In2GaS3 (Immm)

This crystal was modelled from In2GaTe3 (Immm; itself made from InTe by substitution) by replacing Te by S.

How was it computed?
Structure relaxed by r2SCAN in the program VASP. Relaxed separately: PBE (Quantum ESPRESSO) and the machine-learned potential PET-MAD-S 1.6.

Computing times, on virtual CPUs of a shared server
Method | k-points | One run
r2SCAN (VASP) | 8×8×8 | not given
r2SCAN (GPAW) | 8×8×8 | 5.6 min on 8 CPUs
PBE (Quantum ESPRESSO) | 8×8×8 | not given
LAK (VASP) | 8×8×8 | not given
PET-MAD-S 1.6 | n/a | under 1 s on 1 CPU
One run is the wall time to compute the 6-atom cell from scratch, at fixed geometry with those k-points, plus any analysis of its bands, orbitals and charges, which differs between methods.

The density of states is a broadened average over interpolated bands, and can be 20% or more from the value at the Fermi level itself. The formation energy's elemental references include the S8 molecule.

What does the calculation predict?
Formation energy (eV/atom): r2SCAN gives −0.504, PBE gives −0.405, PET-MAD-S 1.6 gives −0.531
Volume per atom (Å³): r2SCAN gives 21.31, PBE gives 21.84, PET-MAD-S 1.6 gives 21.18
Bulk modulus (GPa): PET-MAD-S 1.6 gives 47
Density of states at E_F (states/eV per atom): r2SCAN gives 0.27, PBE gives 0.31

It has no band gap in r2SCAN, and the states at the Fermi level are mainly S p and In s.

What is known of its stability?
At 0 K, PET-MAD-S 1.6 finds it unstable, with imaginary vibration at the zone centre (down to 67i cm⁻¹).

Where are the atoms?
The crystal is orthorhombic, Immm (No. 71), with a = 3.852 Å, b = 5.663 Å, c = 11.723 Å. Its sites are Ga 2a (0, 0, 0); In 4i (0, 0, 0.3339); S 2d (0, 1/2, 0), 4j (1/2, 0, 0.1745).